Relaxed structures from a DFT study of interstitial H in CdSe (P63mc)

They can include metastable forms and reference structures, such as a clean host or a free molecule. Learned potentials proposed many of the starting structures, and made any amorphous part.

A periodic cell (24 Cd, 1 H and 24 Se atoms, charge +1), relaxed in r2SCAN+rVV10:
49
Lattice="8.6326 0 -7.0431 -4.3163 7.476 -7.0431 4.3163 7.476 7.0431" pbc="T T T"
Cd 4.311 4.995 -10.574
Se 6.435 8.732 -7.963
Se 4.275 4.992 -7.937
Se 2.11 8.713 -7.928
Cd 2.125 6.227 -7.053
Cd 6.423 6.248 -7.075
Cd 4.272 9.966 -7.098
Cd 8.55 2.507 -7.025
Cd 8.575 9.939 -7.023
Se 4.286 9.945 -4.45
Se 4.298 2.519 -4.406
Se 8.617 2.512 -4.394
Se -2.188 6.237 -4.439
Se 2.121 6.239 -4.415
Se 6.446 6.262 -4.43
Se 0.012 9.947 -4.446
Se 8.605 9.983 -4.396
Se 6.47 13.724 -4.386
Cd 4.299 5.018 -3.577
Cd 8.586 5.013 -3.568
Cd -2.176 8.71 -3.564
Cd 6.458 1.272 -3.518
Cd -0.037 5.018 -3.534
Cd 2.165 8.706 -3.508
Cd 6.45 8.742 -3.54
Cd 10.749 8.768 -3.468
Cd 4.423 12.347 -3.46
Cd 2.082 1.457 -3.443
Cd -0.515 12.204 -3.344
Se -0.067 4.976 -0.897
Se 4.235 4.971 -0.924
Se 8.61 4.98 -0.922
Se 2.097 8.719 -0.882
Se 6.428 8.746 -0.901
Se 4.283 12.437 -0.861
Se 2.087 1.263 -0.848
Se 10.729 8.714 -0.847
Se -0.036 12.459 -0.832
Cd 6.398 6.214 -0.215
Cd 4.279 2.492 -0.054
Cd 2.086 6.219 -0.064
Cd 10.732 6.229 0.024
Cd 4.248 9.937 -0.005
Cd 8.577 9.993 -0.01
Cd 2.155 13.721 -0.03
H 7.967 7.182 2.023
Se 6.757 6.434 2.492
Se 2.11 6.302 2.591
Se 4.239 10.003 2.631

A periodic cell (48 Cd, 1 H and 48 Se atoms, charge -1), relaxed in r2SCAN+rVV10:
97
Lattice="0 0 14.0861 12.9489 7.476 0 0 14.9521 0" pbc="T T T"
Cd 4.317 9.988 0.039
Cd 8.629 9.956 0.035
Cd 6.499 13.704 0.041
Cd 8.662 17.424 0.043
Cd 10.793 21.172 0.046
Cd 6.471 6.221 0.106
Cd 0.011 9.982 0.053
Cd 10.838 13.674 0.149
Cd 2.166 13.751 0.152
Se 12.776 9.871 2.513
Se 2.188 6.397 2.555
Se 4.487 17.392 2.553
Se 6.364 6.173 2.735
Se 8.578 9.964 2.675
Se 0.01 10.063 2.69
Se 4.324 10.065 2.678
Se 6.556 13.675 2.68
Se 8.723 17.413 2.684
Se 10.765 21.132 2.685
Se 11.04 13.598 2.769
Se 2.181 14 2.769
Cd 8.572 4.97 3.528
Cd 6.423 8.689 3.523
Cd 10.704 8.67 3.543
Cd 2.167 8.819 3.542
Cd 8.775 12.478 3.499
Cd 0.099 12.583 3.524
Cd 4.273 12.588 3.494
Cd 10.877 16.116 3.52
Cd 6.571 16.163 3.544
Cd 4.084 4.853 3.575
Cd 2.155 1.794 3.676
Cd 0.428 4.727 3.658
H 2.127 3.731 4.229
Se 4.349 5.003 6.221
Se 2.159 8.698 6.194
Se 6.484 8.729 6.18
Se 10.804 8.726 6.194
Se 0.003 12.44 6.181
Se 4.323 12.443 6.159
Se 8.617 12.468 6.161
Se 6.461 16.21 6.195
Se 10.783 16.208 6.179
Se 8.644 19.938 6.187
Se 12.891 12.477 6.266
Se 2.155 16.131 6.271
Cd 4.317 9.96 7.047
Cd 8.642 9.985 7.044
Cd 6.461 13.708 7.042
Cd 0.031 2.5 7.079
Cd 4.28 2.508 7.063
Cd 2.149 6.185 7.061
Cd 6.504 6.248 7.067
Cd 0.001 9.951 7.06
Cd 2.17 13.635 7.085
Cd 10.734 13.733 7.079
Cd 8.628 17.449 7.061
Cd 10.808 21.18 7.056
Se 2.165 6.241 9.714
Se 6.5 6.239 9.715
Se 4.33 9.98 9.702
Se 8.619 9.979 9.698
Se 12.94 9.956 9.731
Se 2.166 13.68 9.729
Se 6.479 13.686 9.699
Se 10.774 13.716 9.724
Se 4.337 17.441 9.715
Se 8.658 17.446 9.713
Se 12.937 17.45 9.714
Se 10.8 21.155 9.708
Cd 4.332 4.992 10.562
Cd 2.162 8.744 10.563
Cd 6.474 8.724 10.605
Cd 10.764 8.703 10.55
Cd 0.009 12.456 10.628
Cd 4.325 12.46 10.624
Cd 8.635 12.459 10.619
Cd 12.942 12.466 10.559
Cd 2.169 16.184 10.561
Cd 6.501 16.182 10.558
Cd 10.799 16.192 10.633
Cd 8.637 19.931 10.616
Se 0.007 4.988 13.196
Se 4.341 4.996 13.2
Se 10.748 8.688 13.185
Se 2.164 8.767 13.199
Se 2.178 16.191 13.197
Se 6.525 16.177 13.195
Se 6.463 8.708 13.25
Se 0.031 12.484 13.272
Se 4.309 12.492 13.269
Se 8.674 12.461 13.265
Se 10.822 16.163 13.274
Se 8.624 19.925 13.26
Cd 2.171 6.254 14.024
Cd 12.933 9.947 13.993
Cd 4.353 17.44 14.025

A periodic cell (48 Cd, 1 H and 48 Se atoms, charge -1), relaxed in r2SCAN+rVV10:
97
Lattice="0 0 14.0861 12.9489 7.476 0 0 14.9521 0" pbc="T T T"
Cd 6.467 6.228 0.042
Cd 2.16 6.251 0.044
Cd 4.335 9.966 0.044
Cd 6.492 13.703 0.043
Cd 10.798 13.729 0.044
Cd 8.625 17.442 0.043
Cd 4.295 2.483 0.133
Cd 0.007 10.008 0.146
Cd 8.665 9.96 0.138
Se 0.007 2.677 2.537
Se 10.635 6.142 2.53
Se 2.332 13.624 2.535
Se 6.41 6.213 2.681
Se 2.173 6.319 2.683
Se 4.386 9.925 2.683
Se 6.558 13.684 2.683
Se 10.79 13.795 2.683
Se 8.583 17.399 2.682
Se 4.13 2.392 2.757
Se 8.848 9.862 2.758
Se 0.011 10.227 2.764
Cd 4.262 4.908 3.515
Cd 8.549 4.938 3.542
Cd 0.006 5.089 3.542
Cd 6.599 8.729 3.512
Cd 2.109 8.834 3.514
Cd 4.417 12.414 3.543
Cd 8.705 12.376 3.515
Cd 6.374 16.199 3.516
Cd 10.859 16.311 3.513
Cd 1.802 1.041 3.625
Cd 11.183 8.5 3.631
Cd 0.009 12.943 3.645
H 0.007 0.004 4.189
Se 2.2 1.274 6.25
Se 0 4.965 6.194
Se 4.327 4.998 6.176
Se 8.645 4.993 6.194
Se 2.163 8.709 6.175
Se 6.46 8.731 6.172
Se 10.743 8.744 6.249
Se 4.302 12.472 6.194
Se 8.624 12.473 6.175
Se 6.487 16.205 6.177
Se 10.79 16.186 6.174
Se 0.002 12.409 6.257
Cd 4.359 2.522 7.074
Cd 2.16 6.22 7.053
Cd 6.482 6.244 7.053
Cd 0.003 9.915 7.077
Cd 12.943 9.929 7.069
Cd 4.305 9.973 7.053
Cd 8.586 9.998 7.074
Cd 2.128 13.727 7.071
Cd 6.468 13.718 7.054
Cd 10.79 13.698 7.053
Cd 8.646 17.446 7.054
Cd 10.821 21.197 7.071
Se 0 2.509 9.719
Se 4.339 2.508 9.72
Se 2.175 6.244 9.706
Se 6.46 6.244 9.705
Se 10.781 6.225 9.722
Se 0.004 9.948 9.722
Se 4.319 9.952 9.706
Se 8.615 9.985 9.72
Se 2.174 13.703 9.722
Se 6.494 13.719 9.706
Se 10.778 13.721 9.706
Se 8.636 17.427 9.706
Cd 2.171 1.257 10.559
Cd 0.001 5.014 10.561
Cd 4.316 4.989 10.617
Cd 8.609 4.972 10.559
Cd 2.161 8.726 10.621
Cd 6.478 8.725 10.618
Cd 10.778 8.731 10.562
Cd 0.002 12.449 10.563
Cd 4.344 12.449 10.561
Cd 8.637 12.465 10.618
Cd 6.476 16.201 10.618
Cd 10.794 16.203 10.621
Se 2.175 1.259 13.196
Se 0.003 5.04 13.195
Se 8.59 4.962 13.193
Se 10.783 8.734 13.197
Se 4.368 12.438 13.195
Se 0.007 12.453 13.198
Se 4.305 4.967 13.263
Se 6.509 8.728 13.263
Se 2.148 8.753 13.265
Se 8.654 12.443 13.263
Se 6.451 16.202 13.263
Se 10.813 16.231 13.266
Cd 0.005 2.522 14.007
Cd 10.772 6.221 14.004
Cd 2.188 13.699 14.007

A periodic cell (CdSe), relaxed in HSE06:
{"group": "P6_3mc", "cell": {"a": 4.316, "c": 7.043}, "sites": [["Cd", "2b", "1/3", "2/3", 0.9995], ["Se", "2b", "1/3", "2/3", 0.6237]]}

A periodic cell (24 Cd, 1 H and 24 Se atoms, charge +1), relaxed in HSE06:
49
Lattice="8.6326 0 -7.0431 -4.3163 7.476 -7.0431 4.3163 7.476 7.0431" pbc="T T T"
Cd 2.218 8.718 -10.58
Cd 4.343 4.979 -10.494
Se 2.177 8.72 -7.937
Se 6.483 8.736 -7.897
Se 4.32 4.963 -7.816
Cd 2.098 6.239 -7.091
Cd 6.541 6.247 -7.104
Cd 8.637 2.458 -7.019
Cd 4.318 9.947 -7.014
Cd 8.636 9.973 -7.007
Cd 6.49 13.678 -6.999
Cd 0.005 9.765 -6.938
Se 4.332 2.421 -4.417
Se 8.676 2.485 -4.388
Cd 4.356 4.996 -4.439
Se -2.149 6.223 -4.36
Se 2.125 6.271 -4.419
Se 6.588 6.261 -4.433
Se 4.335 9.986 -4.384
Se 8.668 9.98 -4.363
Se 6.509 13.695 -4.356
Se 0.029 9.955 -4.332
Cd 2.149 1.233 -3.489
Cd 0.004 4.946 -3.55
Cd 8.697 4.95 -3.495
Cd -2.132 8.708 -3.488
Cd 2.212 8.748 -3.482
Cd 6.492 8.754 -3.547
Cd 0.032 12.459 -3.489
Cd 4.343 12.471 -3.496
H 4.331 4.814 -1.984
Se 2.152 1.207 -0.856
Se 0.009 4.927 -0.909
Se 8.66 4.956 -0.863
Se 2.157 8.722 -0.851
Se 6.454 8.705 -0.906
Se 10.817 8.679 -0.868
Se -0.003 12.444 -0.859
Se 4.286 12.432 -0.86
Se 4.32 4.932 -0.516
Cd 2.022 6.277 0.039
Cd 6.61 6.282 0.043
Cd 4.322 9.949 0.02
Cd 8.641 9.874 -0.046
Cd 2.136 13.673 0.04
Se 2.191 6.22 2.661
Se 6.5 6.228 2.668
Se 4.335 9.944 2.651
Cd 2.179 8.709 3.536

A periodic cell (24 Cd, 1 H and 24 Se atoms, charge -1), relaxed in HSE06:
49
Lattice="8.6326 0 -7.0431 -4.3163 7.476 -7.0431 4.3163 7.476 7.0431" pbc="T T T"
H 4.485 7.544 -13.291
Cd 4.366 5.064 -10.537
Cd 2.255 8.739 -10.535
Cd 6.502 8.717 -10.496
Se 4.269 5.048 -7.887
Se 2.245 8.707 -7.884
Se 6.501 8.666 -7.85
Cd 4.319 2.54 -7.102
Cd 6.542 6.14 -7.045
Cd 2.03 6.197 -7.015
Cd 4.372 9.991 -7.004
Cd 6.569 13.759 -7.017
Cd 8.706 1.964 -6.861
Cd -2.555 6.533 -6.87
Se 4.439 2.524 -4.459
Se 2.171 6.218 -4.358
Se 6.524 6.279 -4.384
Se 0.02 9.956 -4.421
Se 4.328 10.025 -4.351
Se 8.662 10.036 -4.399
Se 6.479 13.718 -4.359
Se 8.709 2.581 -4.273
Se -2.032 6.211 -4.269
Cd 2.253 1.282 -3.649
Cd 4.369 5.002 -3.538
Cd 2.176 8.729 -3.516
Cd 6.507 8.776 -3.526
Cd 8.684 5.075 -3.446
Cd 4.32 12.515 -3.404
Cd 0.079 4.921 -3.349
Se 2.371 1.367 -1.044
Se 10.724 8.728 -0.969
Se 4.356 5.045 -0.892
Se 2.173 8.662 -0.869
Se 6.442 8.79 -0.88
Se -0.035 12.372 -0.949
Se 8.682 5.021 -0.812
Se 4.085 12.6 -0.781
Se -0.004 4.71 -0.735
Cd 4.269 10.084 -0.055
Cd 4.447 2.558 -0.024
Cd 2.085 6.136 -0.038
Cd 6.509 6.289 -0.02
Cd 0.031 9.931 0.002
Se 6.499 6.237 2.618
Se 2.189 6.262 2.609
Se 4.374 9.986 2.594
Cd 4.332 4.985 3.472
Cd 2.204 8.763 3.451

A periodic cell (24 Cd, 1 H and 24 Se atoms, net moment 1 μB), relaxed in HSE06:
49
Lattice="8.6326 0 -7.0431 -4.3163 7.476 -7.0431 4.3163 7.476 7.0431" pbc="T T T"
H 5.157 9.431 -11.049
Cd 4.309 4.982 -10.503
Cd 1.979 8.641 -10.508
Se 4.31 4.979 -7.881
Se 2.145 8.689 -7.904
Se 6.477 8.716 -7.854
Cd 4.274 9.98 -7.067
Cd 2.143 6.198 -7.01
Cd 6.462 6.209 -7.004
Cd 8.647 9.971 -6.991
Cd 6.48 13.706 -7.027
Se 8.294 2.683 -4.517
Se 4.268 2.519 -4.406
Se -2.162 6.168 -4.43
Se 2.148 6.25 -4.377
Se 6.449 6.249 -4.377
Se 0.088 10.028 -4.425
Se 4.36 9.988 -4.43
Se 8.64 9.983 -4.365
Se 6.491 13.693 -4.392
Cd 0.018 4.934 -3.547
Cd 4.298 4.999 -3.498
Cd 2.241 8.749 -3.527
Cd 6.484 8.738 -3.514
Cd 10.783 8.716 -3.529
Cd 0.017 12.5 -3.472
Cd 4.327 12.456 -3.522
Cd 8.645 5.165 -3.449
Cd -1.518 8.379 -3.287
Se 2.156 1.234 -0.868
Se -0.016 5.008 -0.899
Se 4.311 4.98 -0.866
Se 2.137 8.718 -0.886
Se 6.45 8.711 -0.878
Se 10.748 8.703 -0.887
Se 4.32 12.441 -0.883
Se 8.627 4.997 -0.847
Se -0.011 12.449 -0.848
Cd -0.02 2.489 -0.18
Cd 4.311 2.491 -0.029
Cd 2.153 6.228 -0.018
Cd 6.454 6.236 0.018
Cd 4.296 9.953 -0.007
Cd 8.597 9.955 -0.008
Cd 2.166 13.686 -0.039
Se 2.185 6.229 2.629
Se 4.311 9.938 2.637
Se 6.49 6.229 2.657
Cd 6.46 8.711 3.52

A periodic cell (24 Cd, 1 H and 24 Se atoms, net moment 1 μB), relaxed in HSE06:
49
Lattice="8.6326 0 -7.0431 -4.3163 7.476 -7.0431 4.3163 7.476 7.0431" pbc="T T T"
Cd 4.34 5.016 -10.531
Cd 2.2 8.729 -10.53
Cd 6.502 8.73 -10.506
Se 4.285 5.005 -7.888
Se 2.193 8.71 -7.885
Se 6.492 8.697 -7.866
Cd 8.662 2.355 -6.987
Cd 4.322 2.509 -7.047
Cd 2.104 6.213 -7.005
Cd 6.482 6.193 -7.02
Cd -2.255 6.31 -6.98
Cd 0.086 10.012 -7.001
Cd 4.342 9.964 -7.003
Cd 6.471 13.703 -7.025
H -3.803 7.756 -6.499
Se 4.378 2.516 -4.401
Se 2.172 6.236 -4.359
Se 6.503 6.256 -4.372
Se 0.021 9.978 -4.369
Se 4.337 10.001 -4.357
Se 8.66 10.001 -4.374
Se 6.493 13.72 -4.374
Se 8.672 2.516 -4.339
Se -2.109 6.237 -4.329
Cd 0.041 4.97 -3.452
Cd 4.347 5.003 -3.514
Cd 8.659 5.016 -3.493
Cd 2.186 8.735 -3.5
Cd 6.504 8.75 -3.506
Cd 4.334 12.494 -3.469
Se 2.274 1.305 -0.955
Se 4.323 5.004 -0.868
Se 8.629 4.976 -0.851
Se 2.151 8.69 -0.857
Se 10.772 8.71 -0.885
Se 6.465 8.753 -0.859
Se -0.019 12.438 -0.874
Se -0.012 4.892 -0.816
Se 4.237 12.5 -0.831
Cd 2.126 6.191 0.007
Cd 6.479 6.252 -0.008
Cd 0.015 9.956 0.026
Cd 4.288 9.993 -0.012
Se 6.495 6.235 2.638
Se 4.337 9.984 2.637
Se 2.179 6.245 2.653
Cd 6.513 8.741 3.425
Cd 4.338 5.004 3.526
Cd 2.187 8.736 3.514

A periodic cell (CdSe), relaxed in DD-RSH-CAM:
{"group": "P6_3mc", "cell": {"a": 4.316, "c": 7.043}, "sites": [["Cd", "2b", "1/3", "2/3", 0.9995], ["Se", "2b", "1/3", "2/3", 0.6237]]}

A periodic cell (24 Cd, 1 H and 24 Se atoms, charge +1), relaxed in DD-RSH-CAM:
49
Lattice="8.6326 0 -7.0431 -4.3163 7.476 -7.0431 4.3163 7.476 7.0431" pbc="T T T"
Cd 2.217 8.718 -10.58
Cd 4.343 4.979 -10.488
Se 2.177 8.721 -7.937
Se 6.484 8.736 -7.897
Se 4.321 4.962 -7.806
Cd 2.096 6.24 -7.091
Cd 6.545 6.247 -7.104
Cd 8.636 2.457 -7.02
Cd 4.318 9.948 -7.015
Cd 8.637 9.973 -7.006
Cd 6.492 13.677 -6.998
Cd 0.004 9.767 -6.941
Se 4.332 2.423 -4.416
Se 8.677 2.485 -4.389
Cd 4.356 4.996 -4.449
Se -2.15 6.223 -4.357
Se 2.125 6.271 -4.419
Se 6.587 6.261 -4.432
Se 4.335 9.986 -4.384
Se 8.668 9.982 -4.361
Se 6.51 13.694 -4.354
Se 0.03 9.956 -4.335
Cd 0.004 4.946 -3.55
Cd 2.15 1.233 -3.49
Cd 8.697 4.95 -3.496
Cd -2.131 8.709 -3.489
Cd 2.21 8.748 -3.482
Cd 6.492 8.754 -3.547
Cd 0.032 12.459 -3.488
Cd 4.341 12.472 -3.497
H 4.329 4.816 -1.981
Se 2.152 1.207 -0.856
Se 0.011 4.926 -0.91
Se 8.661 4.956 -0.864
Se 2.157 8.721 -0.851
Se 6.452 8.704 -0.906
Se 10.816 8.677 -0.867
Se -0.002 12.443 -0.858
Se 4.285 12.432 -0.859
Se 4.32 4.933 -0.522
Cd 2.024 6.277 0.038
Cd 6.61 6.281 0.041
Cd 4.321 9.948 0.021
Cd 8.639 9.871 -0.046
Cd 2.135 13.672 0.042
Se 2.192 6.219 2.659
Se 6.498 6.228 2.666
Se 4.335 9.943 2.652
Cd 2.179 8.707 3.535

A periodic cell (24 Cd, 1 H and 24 Se atoms, net moment 1 μB), relaxed in DD-RSH-CAM:
49
Lattice="8.6326 0 -7.0431 -4.3163 7.476 -7.0431 4.3163 7.476 7.0431" pbc="T T T"
Cd 4.341 5.016 -10.531
Cd 2.2 8.73 -10.53
Cd 6.502 8.73 -10.505
Se 4.284 5.004 -7.888
Se 2.193 8.712 -7.884
Se 6.494 8.697 -7.865
Cd 8.658 2.379 -6.993
Cd 4.324 2.509 -7.047
Cd 2.107 6.215 -7.003
Cd 6.478 6.194 -7.019
Cd -2.236 6.294 -6.986
Cd 0.081 10.009 -7.002
Cd 4.343 9.963 -7.003
Cd 6.47 13.702 -7.026
H -3.823 7.748 -6.482
Se 4.377 2.515 -4.401
Se 2.172 6.237 -4.358
Se 6.503 6.256 -4.371
Se 0.021 9.978 -4.368
Se 4.337 10 -4.357
Se 8.66 10.001 -4.373
Se 6.494 13.721 -4.375
Se 8.672 2.514 -4.343
Se -2.11 6.238 -4.333
Cd 0.04 4.971 -3.457
Cd 4.347 5.003 -3.514
Cd 8.659 5.014 -3.494
Cd 2.186 8.735 -3.5
Cd 6.504 8.75 -3.506
Cd 4.334 12.494 -3.474
Se 2.263 1.298 -0.946
Se 4.324 5.003 -0.868
Se 8.628 4.975 -0.852
Se 2.15 8.69 -0.857
Se 10.775 8.711 -0.884
Se 6.466 8.754 -0.859
Se -0.016 12.441 -0.872
Se -0.013 4.908 -0.822
Se 4.251 12.492 -0.837
Cd 2.129 6.192 0.008
Cd 6.479 6.253 -0.009
Cd 0.016 9.958 0.027
Cd 4.288 9.989 -0.011
Se 6.494 6.235 2.638
Se 4.337 9.983 2.637
Se 2.179 6.245 2.653
Cd 6.512 8.74 3.43
Cd 4.337 5.004 3.526
Cd 2.187 8.737 3.514

A periodic cell (24 Cd, 1 H and 24 Se atoms, charge -1), relaxed in DD-RSH-CAM:
49
Lattice="8.6326 0 -7.0431 -4.3163 7.476 -7.0431 4.3163 7.476 7.0431" pbc="T T T"
H 4.464 7.541 -13.288
Cd 4.366 5.067 -10.538
Cd 2.256 8.737 -10.535
Cd 6.503 8.715 -10.497
Se 4.26 5.049 -7.886
Se 2.246 8.708 -7.882
Se 6.5 8.661 -7.849
Cd 4.315 2.543 -7.099
Cd 6.539 6.134 -7.046
Cd 2.027 6.201 -7.013
Cd 4.375 9.994 -7.006
Cd 6.589 13.768 -7.012
Cd 8.703 1.967 -6.868
Cd -2.556 6.525 -6.875
Se 4.44 2.525 -4.454
Se 2.177 6.218 -4.355
Se 6.524 6.283 -4.382
Se 0.021 9.958 -4.418
Se 4.33 10.028 -4.351
Se 8.662 10.04 -4.399
Se 8.708 2.585 -4.268
Se -2.028 6.21 -4.263
Se 6.472 13.716 -4.35
Cd 2.252 1.282 -3.649
Cd 4.374 5.001 -3.538
Cd 2.179 8.729 -3.518
Cd 6.51 8.779 -3.527
Cd 0.083 4.921 -3.352
Cd 8.685 5.078 -3.446
Cd 4.316 12.517 -3.403
Se 2.372 1.363 -1.047
Se 10.712 8.733 -0.975
Se -0.033 12.359 -0.957
Se 4.357 5.042 -0.891
Se 2.169 8.657 -0.871
Se 6.439 8.793 -0.878
Se 8.688 5.026 -0.808
Se 4.09 12.592 -0.78
Se -0.004 4.715 -0.735
Cd 4.264 10.077 -0.053
Cd 4.442 2.554 -0.023
Cd 2.089 6.132 -0.037
Cd 6.51 6.29 -0.022
Cd 0.03 9.927 0
Se 6.5 6.241 2.614
Se 2.192 6.265 2.611
Se 4.377 9.989 2.593
Cd 2.207 8.766 3.446
Cd 4.338 4.987 3.466

A periodic cell (24 Cd, 1 H and 24 Se atoms, net moment 1 μB), relaxed in DD-RSH-CAM:
49
Lattice="8.6326 0 -7.0431 -4.3163 7.476 -7.0431 4.3163 7.476 7.0431" pbc="T T T"
H 5.157 9.429 -11.046
Cd 4.309 4.982 -10.503
Cd 1.982 8.642 -10.508
Se 4.31 4.979 -7.88
Se 2.145 8.689 -7.904
Se 6.474 8.718 -7.852
Cd 4.274 9.98 -7.066
Cd 2.144 6.199 -7.01
Cd 6.462 6.211 -7.003
Cd 8.646 9.971 -6.99
Cd 6.48 13.705 -7.027
Se 8.298 2.681 -4.517
Se 4.27 2.519 -4.407
Se -2.164 6.167 -4.431
Se 6.449 6.247 -4.375
Se 2.146 6.251 -4.375
Se 0.089 10.03 -4.427
Se 4.362 9.989 -4.43
Se 8.64 9.983 -4.364
Se 6.492 13.693 -4.392
Cd 0.016 4.932 -3.549
Cd 4.297 5 -3.499
Cd 6.484 8.737 -3.515
Cd 10.782 8.715 -3.529
Cd 2.242 8.752 -3.528
Cd 0.018 12.499 -3.473
Cd 4.327 12.457 -3.523
Cd 8.645 5.162 -3.449
Cd -1.524 8.382 -3.288
Se 2.156 1.234 -0.867
Se -0.017 5.009 -0.9
Se 4.311 4.98 -0.866
Se 2.135 8.719 -0.887
Se 6.45 8.711 -0.878
Se 10.748 8.702 -0.887
Se 4.321 12.442 -0.883
Se 8.626 4.996 -0.846
Se -0.011 12.448 -0.848
Cd -0.02 2.49 -0.179
Cd 4.312 2.491 -0.029
Cd 2.153 6.228 -0.018
Cd 6.454 6.235 0.019
Cd 4.295 9.953 -0.008
Cd 8.597 9.955 -0.008
Cd 2.166 13.685 -0.04
Se 2.186 6.228 2.628
Se 4.311 9.935 2.636
Se 6.491 6.229 2.657
Cd 6.462 8.711 3.52
